Relaxed structures: MgHgTe2

The amount of Al in MgHgTe2 was varied, by putting it in place of one Mg atom in cells of 32 and 16 atoms. In each cell the atoms and the lattice relaxed.

MgHgTe2 (C2/c), relaxed in r2SCAN+SOC (our DFT code):
{"group": "C2/c", "cell": {"a": 7.544, "b": 5.032, "c": 14.128, "beta": 99.29}, "sites": [["Hg", "4c", 0.25, 0.25, 0], ["Mg", "4e", 0, 0.2401, 0.25], ["Te", "8f", 0.1815, 0.0915, 0.634]]}

MgHgTe2 (C2/c), relaxed in HSE06 (our DFT code):
{"group": "C2/c", "cell": {"a": 7.509, "b": 5.156, "c": 14.127, "beta": 99.41}, "sites": [["Hg", "4c", 0.25, 0.25, 0], ["Mg", "4e", 0, 0.2517, 0.25], ["Te", "8f", 0.1804, 0.0775, 0.6353]]}

MgHgTe2 (C2/c), relaxed in LDA (CP2K):
{"group": "C2/c", "cell": {"a": 7.496, "b": 4.611, "c": 13.899, "beta": 100.18}, "sites": [["Hg", "4c", 0.25, 0.25, 0], ["Mg", "4e", 0, 0.233, 0.25], ["Te", "8f", 0.1685, 0.1404, 0.6301]]}

Al substituting for Mg in MgHgTe2 (C2/c), 12.5% Al, relaxed in r2SCAN (our DFT code):
32
Lattice="7.4497 4.8521 0.0062 -7.4497 4.8521 -0.0062 -2.2652 -4.8521 14.1503" pbc="T T T"
Hg -1.948 3.713 0.002
Hg -5.422 5.992 0.045
Te 0.928 4.245 1.784
Te -2.734 6.944 1.922
Te -2.785 1.859 2.004
Te -6.275 4.353 2.04
Mg -0.552 6.012 3.386
Al -4.291 3.389 3.534
Mg 3.159 3.955 3.541
Mg -0.581 1.16 3.689
Te -2.307 4.353 5.029
Te -5.798 1.859 5.065
Te 1.602 2.092 5.153
Te -2.061 -0.607 5.291
Hg 4.29 1.14 7.03
Hg 0.815 -1.139 7.073
Hg -2.904 1.137 7.159
Hg 0.751 3.624 7.165
Te -3.879 2.983 8.856
Te 3.619 2.9 8.957
Te -0.199 5.327 8.981
Te -0.114 0.574 9.081
Mg -5.45 1.312 10.516
Mg -1.699 -1.164 10.613
Mg -1.699 3.472 10.613
Mg 2.052 1.312 10.71
Te -3.284 0.574 12.144
Te 0.433 -1.953 12.275
Te 4.251 0.475 12.25
Te 0.481 2.983 12.369
Hg -0.494 1.137 14.067
Hg -4.148 3.624 14.061

Al substituting for Mg in MgHgTe2 (C2/c), 12.5% Al, relaxed in PBEsol (our DFT code):
32
Lattice="7.3956 4.5033 0.0776 -7.3956 4.5033 -0.0776 -2.1129 -4.5033 13.9673" pbc="T T T"
Hg -1.893 3.563 0.076
Te -2.838 1.578 1.818
Te -2.747 6.252 1.775
Te 0.837 3.847 1.862
Te -6.328 4.02 2.107
Mg -0.4 5.953 3.292
Al -4.226 3.119 3.453
Mg 3.17 3.601 3.531
Mg -0.656 1.449 3.691
Te -2.124 4.02 4.799
Te -1.893 -0.656 5.121
Te -5.614 1.578 5.088
Te 1.691 1.749 5.209
Hg 0.836 -0.94 6.908
Hg -3.056 5.403 6.979
Hg -2.875 0.938 7.094
Hg 0.845 3.339 7.182
Te -3.836 2.89 8.734
Te -0.239 5.144 8.838
Te 3.607 2.82 8.857
Te -0.094 0.645 8.989
Mg -5.348 1.074 10.339
Mg -1.585 -1.252 10.475
Mg -1.585 3.174 10.475
Mg 2.179 1.074 10.612
Te -3.076 0.645 11.962
Te 0.619 -1.683 12.171
Te 4.465 0.641 12.19
Te 0.667 2.89 12.217
Hg -4.015 3.339 13.769
Hg -7.509 0.899 13.895
Hg -0.295 0.938 13.856

Al substituting for Mg in MgHgTe2 (C2/c), 12.5% Al, relaxed in r2SCAN+SOC (our DFT code):
32
Lattice="7.4444 4.8635 0.0065 -7.4444 4.8635 -0.0065 -2.263 -4.8635 14.1182" pbc="T T T"
Hg -1.953 3.71 0.003
Hg -5.411 6.005 0.051
Te 0.925 4.264 1.779
Te -2.735 6.967 1.914
Te -2.786 1.869 1.996
Te -6.272 4.373 2.032
Mg -0.551 6.037 3.379
Al -4.288 3.405 3.526
Mg 3.156 3.972 3.533
Mg -0.58 1.173 3.68
Te -2.303 4.373 5.021
Te -5.79 1.869 5.057
Te 1.603 2.104 5.145
Te -2.057 -0.6 5.28
Hg 4.28 1.142 7.009
Hg 0.822 -1.154 7.056
Hg -2.884 1.138 7.15
Hg 0.758 3.634 7.15
Te -3.867 2.979 8.837
Te 3.615 2.895 8.934
Te -0.11 0.555 9.047
Te -0.191 5.342 8.95
Mg -5.44 1.307 10.495
Mg -1.697 -1.173 10.589
Mg -1.697 3.508 10.589
Mg 2.045 1.307 10.682
Te -3.284 0.555 12.131
Te 0.434 -1.969 12.25
Te 4.241 0.479 12.233
Te 0.472 2.979 12.34
Hg -0.511 1.138 14.028
Hg -4.153 3.634 14.027

Al substituting for Mg in MgHgTe2 (C2/c), 12.5% Al, relaxed in HSE06 (our DFT code):
32
Lattice="7.4404 4.87 0.0082 -7.4404 4.87 -0.0082 -2.2586 -4.87 14.1391" pbc="T T T"
Hg -1.944 3.729 0.007
Hg -5.419 6.008 0.058
Te 0.913 4.292 1.781
Te -2.75 7.013 1.925
Te -2.778 1.892 2.013
Te -6.269 4.397 2.058
Mg -0.554 6.083 3.363
Al -4.285 3.428 3.531
Mg 3.156 4.036 3.539
Mg -0.576 1.213 3.706
Te -5.791 1.892 5.048
Te -2.301 4.397 5.003
Te 1.62 2.143 5.145
Te -2.042 -0.578 5.288
Hg 4.289 1.138 7.011
Hg 0.814 -1.141 7.063
Hg -2.896 1.128 7.165
Hg 0.779 3.635 7.181
Te -3.884 2.966 8.841
Te 3.624 2.88 8.943
Te -0.205 5.301 9.001
Te -0.11 0.549 9.081
Mg -5.447 1.294 10.508
Mg -1.694 -1.197 10.604
Mg -1.694 3.412 10.604
Mg 2.059 1.294 10.7
Te -3.278 0.549 12.128
Te 4.258 0.431 12.216
Te 0.429 -1.99 12.274
Te 0.496 2.966 12.368
Hg -0.492 1.128 14.044
Hg -4.167 3.635 14.028

Al substituting for Mg in MgHgTe2 (C2/c), 25% Al, relaxed in r2SCAN (our DFT code):
16
Lattice="0 4.6125 0 -7.3976 0 -0.081 1.5887 -2.3063 14.2682" pbc="T T T"
Te -2.859 1.818 1.955
Te -6.42 4.025 1.958
Al -4.226 3.534 3.516
Mg -0.528 1.38 3.557
Te -2.033 -0.587 5.075
Te -5.593 1.818 5.078
Hg -6.475 -1.109 7.083
Hg -2.94 0.96 7.156
Te -0.091 0.657 9.002
Te -3.781 2.78 9.002
Mg -1.523 -1.211 10.585
Mg -5.341 1.095 10.716
Te -3.083 0.474 12.3
Te 0.625 -1.649 12.38
Hg -3.924 -1.346 14.145
Hg -0.389 1.198 14.218

Al substituting for Mg in MgHgTe2 (C2/c), 25% Al, relaxed in PBEsol (our DFT code):
16
Lattice="0 4.3782 0 -7.3259 0 -0.0976 1.6082 -2.1891 13.9978" pbc="T T T"
Te -2.893 1.61 1.941
Te -6.407 3.712 1.852
Al -4.177 3.495 3.438
Mg -0.514 1.307 3.487
Te -5.461 1.61 4.936
Te -1.946 -0.666 5.025
Hg -2.848 0.987 7.024
Hg -6.445 3.229 6.968
Te -0.181 0.728 8.808
Te -3.842 2.818 8.808
Mg -1.502 -1.256 10.416
Mg -5.243 0.933 10.458
Te -2.903 0.629 12.067
Te 0.762 -1.461 12.164
Hg -3.897 -1.202 13.85
Hg -0.301 1.04 13.907

Al substituting for Mg in MgHgTe2 (C2/c), 25% Al, relaxed in r2SCAN+SOC (our DFT code):
16
Lattice="0 4.6135 0 -7.3942 0 -0.0839 1.5938 -2.3067 14.25" pbc="T T T"
Te -2.855 1.825 1.945
Te -6.416 4.034 1.951
Al -4.223 3.54 3.51
Mg -0.526 1.389 3.552
Te -2.03 -0.58 5.069
Te -5.591 1.825 5.075
Hg -6.461 -1.106 7.073
Hg -2.938 0.955 7.148
Te -0.087 0.653 8.984
Te -3.776 2.773 8.985
Mg -1.516 -1.217 10.566
Mg -5.336 1.09 10.704
Te -3.076 0.466 12.285
Te 0.629 -1.654 12.37
Hg -3.915 -1.352 14.122
Hg -0.391 1.201 14.197

Al substituting for Mg in MgHgTe2 (C2/c), 25% Al, relaxed in HSE06 (our DFT code):
16
Lattice="0 4.5888 0 -7.4438 0 -0.1236 1.681 -2.2944 14.2577" pbc="T T T"
Hg -1.888 3.397 0.008
Te -6.47 4.001 1.841
Te -2.898 1.851 2.05
Mg -0.51 1.293 3.549
Al -4.232 3.778 3.487
Te -5.566 1.851 4.924
Te -1.994 -0.588 5.133
Hg -6.576 3.397 6.967
Hg -2.844 0.996 7.143
Te 0.033 0.591 8.991
Te -3.711 2.754 8.971
Mg -1.485 -1.211 10.569
Mg -5.299 1.083 10.663
Te -3.072 0.459 12.261
Te 0.628 -1.704 12.365
Hg -3.94 -1.298 14.089

Al substituting for Mg in MgHgTe2 (C2/c), 25% Al, relaxed in LDA (CP2K):
16
Lattice="0 4.3784 0 -7.3037 0 -0.0222 1.4601 -2.1892 13.8037" pbc="T T T"
Te -6.41 3.644 1.848
Te -2.909 1.548 1.907
Mg -0.548 1.186 3.448
Al -4.2 3.367 3.437
Te -1.99 -0.734 5.026
Te -5.49 1.548 4.967
Hg -2.935 1.006 6.95
Hg -6.544 3.244 6.914
Te -0.279 0.786 8.662
Te -3.94 2.887 8.694
Mg -1.611 -1.162 10.296
Mg -5.329 1.027 10.382
Te 0.643 -1.403 12.038
Te -3 0.698 11.984
Hg -4.004 -1.183 13.728
Hg -0.396 1.055 13.764
